Relaxed structures: Ca4BiTe2I

Films of Ca4BiTe2I with (100) faces were cut to different thicknesses. Each has the bulk's composition, and bare surfaces. Indices refer to the conventional cell of the ordered crystal (I4/mmm). The in-plane lattice was held at the bulk's, and all atoms relaxed.

Ca4BiTe2I (I4/mmm), relaxed in HSE06:
{"group": "I4/mmm", "cell": {"a": 6.417, "c": 13.061}, "sites": [["Bi", "2a", 0, 0, 0], ["Ca", "4c", 0, 0.5, 0], ["Ca", "4e", 0, 0, 0.2355], ["I", "2b", 0, 0, 0.5], ["Te", "4d", 0, 0.5, 0.25]]}

Ca4BiTe2I (I4/mmm), relaxed in r2SCAN+rVV10:
{"group": "I4/mmm", "cell": {"a": 6.381, "c": 12.935}, "sites": [["Bi", "2a", 0, 0, 0], ["Ca", "4c", 0, 0.5, 0], ["Ca", "4e", 0, 0, 0.2369], ["I", "2b", 0, 0, 0.5], ["Te", "4d", 0, 0.5, 0.25]]}

The (100) surface of Ca4BiTe2I (I4/mmm), 6.3 Å film, relaxed in HSE06:
16
Lattice="13.0606 0 0 0 6.417 0 0 0 16.1658" pbc="T T F"
Bi 6.53 3.209 6.103
Te 3.159 0 6.377
Ca 6.53 0 6.362
Te 9.901 0 6.377
I 0 3.209 6.395
Ca 3.473 3.209 6.665
Ca 9.588 3.209 6.665
Ca 0 0 6.919
Ca 6.53 3.209 9.247
Ca 3.057 0 9.501
Ca 10.003 0 9.501
I 6.53 0 9.77
Ca 0 3.209 9.804
Te 3.371 3.209 9.788
Te 9.69 3.209 9.788
Bi 0 0 10.063

The (100) surface of Ca4BiTe2I (I4/mmm), 6.3 Å film, relaxed in PBEsol:
16
Lattice="12.8226 0 0 0 6.3317 0 0 0 16.1658" pbc="T T F"
Bi 6.411 3.166 6.141
Te 3.116 0 6.392
Ca 6.411 0 6.39
Te 9.707 0 6.392
I 0 3.166 6.43
Ca 3.381 3.166 6.68
Ca 9.442 3.166 6.68
Ca 0 0 6.92
Ca 6.411 3.166 9.246
Ca 3.03 0 9.486
Ca 9.792 0 9.486
I 6.411 0 9.736
Ca 0 3.166 9.776
Te 3.295 3.166 9.774
Te 9.527 3.166 9.774
Bi 0 0 10.025

The (100) surface of Ca4BiTe2I (I4/mmm), 6.3 Å film, relaxed in r2SCAN:
16
Lattice="13.0346 0 0 0 6.4157 0 0 0 16.1658" pbc="T T F"
Bi 6.517 3.208 6.134
Te 3.158 0 6.379
Ca 6.517 0 6.361
Te 9.877 0 6.379
I 0 3.208 6.408
Ca 3.46 3.208 6.661
Ca 9.575 3.208 6.661
Ca 0 0 6.901
Ca 6.517 3.208 9.265
Ca 3.057 0 9.505
Ca 9.977 0 9.505
I 6.517 0 9.758
Ca 0 3.208 9.805
Te 3.36 3.208 9.787
Te 9.675 3.208 9.787
Bi 0 0 10.031

The (100) surface of Ca4BiTe2I (I4/mmm), 9.5 Å film, relaxed in HSE06:
24
Lattice="13.0606 0 0 0 6.417 0 0 0 19.3316" pbc="T T F"
I 0 3.209 6.226
Te 3.174 0 6.406
Ca 6.53 0 6.366
Te 9.887 0 6.406
Bi 6.53 3.209 6.369
Ca 0 0 6.633
Ca 3.491 3.209 6.588
Ca 9.57 3.209 6.588
Bi 0 0 9.666
Ca 3.105 0 9.666
I 6.53 0 9.666
Ca 9.956 0 9.666
Ca 0 3.209 9.666
Te 3.227 3.209 9.666
Ca 6.53 3.209 9.666
Te 9.834 3.209 9.666
Ca 0 0 12.699
Ca 3.491 3.209 12.744
Ca 9.57 3.209 12.744
Te 3.174 0 12.926
Te 9.887 0 12.926
Ca 6.53 0 12.965
Bi 6.53 3.209 12.962
I 0 3.209 13.105

The (100) surface of Ca4BiTe2I (I4/mmm), 9.5 Å film, relaxed in PBEsol:
24
Lattice="12.8226 0 0 0 6.3317 0 0 0 19.3316" pbc="T T F"
I 0 3.166 6.301
Te 3.129 0 6.448
Ca 6.411 0 6.422
Te 9.694 0 6.448
Bi 6.411 3.166 6.423
Ca 3.396 3.166 6.62
Ca 9.427 3.166 6.62
Ca 0 0 6.662
Bi 0 0 9.666
Ca 3.078 0 9.666
I 6.411 0 9.666
Ca 9.745 0 9.666
Ca 0 3.166 9.666
Te 3.176 3.166 9.666
Ca 6.411 3.166 9.666
Te 9.646 3.166 9.666
Ca 0 0 12.67
Ca 3.396 3.166 12.711
Ca 9.427 3.166 12.711
Te 3.129 0 12.883
Ca 6.411 0 12.909
Te 9.694 0 12.883
Bi 6.411 3.166 12.908
I 0 3.166 13.031

The (100) surface of Ca4BiTe2I (I4/mmm), 9.5 Å film, relaxed in r2SCAN:
24
Lattice="13.0346 0 0 0 6.4157 0 0 0 19.3316" pbc="T T F"
I 0 3.208 6.25
Te 3.172 0 6.406
Ca 6.517 0 6.372
Te 9.863 0 6.406
Bi 6.517 3.208 6.379
Ca 0 0 6.634
Ca 3.479 3.208 6.585
Ca 9.555 3.208 6.585
Bi 0 0 9.666
Ca 3.102 0 9.666
I 6.517 0 9.666
Ca 9.932 0 9.666
Ca 0 3.208 9.666
Te 3.227 3.208 9.666
Ca 6.517 3.208 9.666
Te 9.808 3.208 9.666
Ca 0 0 12.697
Ca 3.479 3.208 12.747
Ca 9.555 3.208 12.747
Te 3.172 0 12.926
Te 9.863 0 12.926
Ca 6.517 0 12.96
Bi 6.517 3.208 12.952
I 0 3.208 13.082

The (100) surface of Ca4BiTe2I (I4/mmm), 12.7 Å film, relaxed in HSE06:
32
Lattice="13.0606 0 0 0 6.417 0 0 0 22.4975" pbc="T T F"
I 0 3.209 6.24
Bi 6.53 3.209 6.233
Ca 6.53 0 6.287
Te 3.164 0 6.377
Te 9.897 0 6.377
Ca 3.484 3.209 6.599
Ca 9.576 3.209 6.599
Ca 0 0 6.744
Ca 6.53 3.209 9.485
Ca 3.089 0 9.588
I 6.53 0 9.587
Ca 9.971 0 9.588
Ca 0 3.209 9.625
Te 3.249 3.209 9.691
Te 9.811 3.209 9.691
Bi 0 0 9.811
Bi 6.53 3.209 12.686
Te 3.281 0 12.806
Te 9.78 0 12.806
Ca 6.53 0 12.872
I 0 3.209 12.911
Ca 3.441 3.209 12.91
Ca 9.62 3.209 12.91
Ca 0 0 13.013
Ca 6.53 3.209 15.753
Ca 3.046 0 15.898
Ca 10.014 0 15.898
Te 3.366 3.209 16.121
Te 9.694 3.209 16.121
Ca 0 3.209 16.21
Bi 0 0 16.265
I 6.53 0 16.257

The (100) surface of Ca4BiTe2I (I4/mmm), 12.7 Å film, relaxed in PBEsol:
32
Lattice="12.8226 0 0 0 6.3317 0 0 0 22.4975" pbc="T T F"
I 0 3.166 6.323
Bi 6.411 3.166 6.31
Te 3.12 0 6.435
Ca 6.411 0 6.365
Te 9.702 0 6.435
Ca 3.389 3.166 6.656
Ca 9.433 3.166 6.656
Ca 0 0 6.79
Ca 6.411 3.166 9.511
Ca 3.063 0 9.607
I 6.411 0 9.614
Ca 9.759 0 9.607
Ca 0 3.166 9.651
Te 3.194 3.166 9.717
Te 9.628 3.166 9.717
Bi 0 0 9.827
Bi 6.411 3.166 12.67
Te 3.217 0 12.781
Ca 6.411 0 12.847
Te 9.606 0 12.781
I 0 3.166 12.884
Ca 3.348 3.166 12.89
Ca 9.474 3.166 12.89
Ca 0 0 12.987
Ca 6.411 3.166 15.708
Ca 3.022 0 15.842
Ca 9.801 0 15.842
Ca 0 3.166 16.133
Te 3.291 3.166 16.062
Te 9.532 3.166 16.062
Bi 0 0 16.188
I 6.411 0 16.174

The (100) surface of Ca4BiTe2I (I4/mmm), 12.7 Å film, relaxed in r2SCAN:
32
Lattice="13.0346 0 0 0 6.4157 0 0 0 22.4975" pbc="T T F"
Ca 6.517 0 6.295
I 0 3.208 6.256
Bi 6.517 3.208 6.26
Te 3.163 0 6.376
Te 9.872 0 6.376
Ca 3.472 3.208 6.594
Ca 9.563 3.208 6.594
Ca 0 0 6.733
Ca 6.517 3.208 9.501
Ca 3.086 0 9.59
I 6.517 0 9.59
Ca 9.948 0 9.59
Ca 0 3.208 9.63
Te 3.245 3.208 9.689
Te 9.789 3.208 9.689
Bi 0 0 9.795
Bi 6.517 3.208 12.702
Te 3.272 0 12.808
Te 9.762 0 12.808
Ca 6.517 0 12.867
I 0 3.208 12.908
Ca 3.431 3.208 12.907
Ca 9.604 3.208 12.907
Ca 0 0 12.996
Ca 6.517 3.208 15.765
Ca 3.045 0 15.903
Ca 9.989 0 15.903
Te 3.354 3.208 16.121
Te 9.68 3.208 16.121
Bi 0 0 16.237
I 6.517 0 16.241
Ca 0 3.208 16.202

The (100) surface of Ca4BiTe2I (I4/mmm), 15.8 Å film, relaxed in HSE06:
40
Lattice="13.0606 0 0 0 6.417 0 0 0 25.6633" pbc="T T F"
I 0 3.209 6.174
Ca 6.53 0 6.283
Bi 6.53 3.209 6.288
Te 3.171 0 6.357
Te 9.89 0 6.357
Ca 0 0 6.646
Ca 3.491 3.209 6.574
Ca 9.57 3.209 6.574
Ca 3.095 0 9.589
I 6.53 0 9.574
Ca 9.965 0 9.589
Ca 0 3.209 9.556
Ca 6.53 3.209 9.571
Bi 0 0 9.696
Te 3.247 3.209 9.66
Te 9.814 3.209 9.66
Ca 0 0 12.832
Te 3.266 0 12.832
Ca 6.53 0 12.832
Te 9.794 0 12.832
I 0 3.209 12.832
Ca 3.457 3.209 12.832
Bi 6.53 3.209 12.832
Ca 9.604 3.209 12.832
Bi 0 0 15.968
Te 3.247 3.209 16.003
Te 9.814 3.209 16.003
Ca 3.095 0 16.074
I 6.53 0 16.089
Ca 9.965 0 16.074
Ca 0 3.209 16.108
Ca 6.53 3.209 16.093
Ca 0 0 19.017
Ca 3.491 3.209 19.089
Ca 9.57 3.209 19.089
Te 3.171 0 19.306
Te 9.89 0 19.306
Ca 6.53 0 19.38
Bi 6.53 3.209 19.375
I 0 3.209 19.489

The (100) surface of Ca4BiTe2I (I4/mmm), 15.8 Å film, relaxed in PBEsol:
40
Lattice="12.8226 0 0 0 6.3317 0 0 0 25.6633" pbc="T T F"
I 0 3.166 6.281
Te 3.127 0 6.44
Ca 6.411 0 6.384
Te 9.696 0 6.44
Bi 6.411 3.166 6.39
Ca 3.395 3.166 6.65
Ca 9.427 3.166 6.65
Ca 0 0 6.713
Ca 3.069 0 9.634
I 6.411 0 9.62
Ca 9.754 0 9.634
Ca 0 3.166 9.604
Ca 6.411 3.166 9.62
Bi 0 0 9.733
Te 3.191 3.166 9.704
Te 9.631 3.166 9.704
Ca 0 0 12.832
Te 3.205 0 12.832
Ca 6.411 0 12.832
Te 9.617 0 12.832
I 0 3.166 12.832
Ca 3.362 3.166 12.832
Bi 6.411 3.166 12.832
Ca 9.46 3.166 12.832
Bi 0 0 15.93
Ca 3.069 0 16.03
I 6.411 0 16.043
Ca 9.754 0 16.03
Te 3.191 3.166 15.959
Ca 6.411 3.166 16.043
Te 9.631 3.166 15.959
Ca 0 3.166 16.059
Ca 0 0 18.95
Ca 3.395 3.166 19.013
Ca 9.427 3.166 19.013
Te 3.127 0 19.223
Te 9.696 0 19.223
Ca 6.411 0 19.28
Bi 6.411 3.166 19.274
I 0 3.166 19.383

The (100) surface of Ca4BiTe2I (I4/mmm), 15.8 Å film, relaxed in r2SCAN:
40
Lattice="13.0346 0 0 0 6.4157 0 0 0 25.6633" pbc="T T F"
I 0 3.208 6.195
Ca 6.517 0 6.292
Bi 6.517 3.208 6.306
Te 3.169 0 6.357
Te 9.866 0 6.357
Ca 0 0 6.645
Ca 3.479 3.208 6.569
Ca 9.556 3.208 6.569
Ca 3.092 0 9.591
I 6.517 0 9.578
Ca 9.943 0 9.591
Ca 0 3.208 9.563
Ca 6.517 3.208 9.576
Bi 0 0 9.692
Te 3.243 3.208 9.658
Te 9.792 3.208 9.658
Ca 0 0 12.832
Te 3.26 0 12.832
Ca 6.517 0 12.832
Te 9.775 0 12.832
I 0 3.208 12.832
Ca 3.447 3.208 12.832
Bi 6.517 3.208 12.832
Ca 9.587 3.208 12.832
Bi 0 0 15.971
Te 3.243 3.208 16.005
Te 9.792 3.208 16.005
Ca 3.092 0 16.073
I 6.517 0 16.085
Ca 9.943 0 16.073
Ca 0 3.208 16.1
Ca 6.517 3.208 16.087
Ca 0 0 19.018
Ca 3.479 3.208 19.095
Ca 9.556 3.208 19.095
Te 3.169 0 19.306
Te 9.866 0 19.306
Ca 6.517 0 19.371
Bi 6.517 3.208 19.358
I 0 3.208 19.469

The (100) surface of Ca4BiTe2I (I4/mmm), 15.8 Å film, relaxed in r2SCAN+rVV10:
40
Lattice="12.9353 0 0 0 6.381 0 0 0 25.6633" pbc="T T F"
I 0 3.191 6.236
Ca 6.468 0 6.316
Bi 6.468 3.191 6.341
Te 3.148 0 6.384
Te 9.788 0 6.384
Ca 3.437 3.191 6.59
Ca 9.498 3.191 6.59
Ca 0 0 6.67
Ca 3.083 0 9.608
I 6.468 0 9.593
Ca 9.853 0 9.608
Ca 0 3.191 9.582
Ca 6.468 3.191 9.594
Bi 0 0 9.709
Te 3.22 3.191 9.674
Te 9.715 3.191 9.674
Ca 0 0 12.832
Te 3.234 0 12.832
Ca 6.468 0 12.832
Te 9.701 0 12.832
I 0 3.191 12.832
Ca 3.406 3.191 12.832
Bi 6.468 3.191 12.832
Ca 9.529 3.191 12.832
Bi 0 0 15.955
Te 3.22 3.191 15.989
Te 9.715 3.191 15.989
Ca 3.083 0 16.055
I 6.468 0 16.07
Ca 9.853 0 16.055
Ca 0 3.191 16.081
Ca 6.468 3.191 16.069
Ca 0 0 18.993
Ca 3.437 3.191 19.073
Ca 9.498 3.191 19.073
Te 3.148 0 19.279
Ca 6.468 0 19.347
Te 9.788 0 19.279
Bi 6.468 3.191 19.322
I 0 3.191 19.427
